Relaxed structures: MgSn2CdO4

In MgSn2CdO4, every Mg atom was replaced by Ca or Cu. Each began in the structure of MgSn2CdO4, and the atoms and the lattice relaxed within its symmetry.

MgSn2CdO4 (Pm), unstable to distortion according to a learned potential, relaxed in LDA (VASP):
{"group": "Pm", "cell": {"a": 4.977, "b": 3.474, "c": 7.51, "beta": 102.64}, "sites": [["Cd", "1a", 0.093, 0, 0.3061], ["Mg", "1b", 0.1017, 0.5, 0.9708], ["O", "1a", 0.4962, 0, 0.5112], ["O", "1a", 0.9346, 0, 0.0113], ["O", "1b", 0.3407, 0.5, 0.2201], ["O", "1b", 0.781, 0.5, 0.7372], ["Sn", "1a", 0.5723, 0, 0.8122], ["Sn", "1b", 0.6807, 0.5, 0.4312]]}
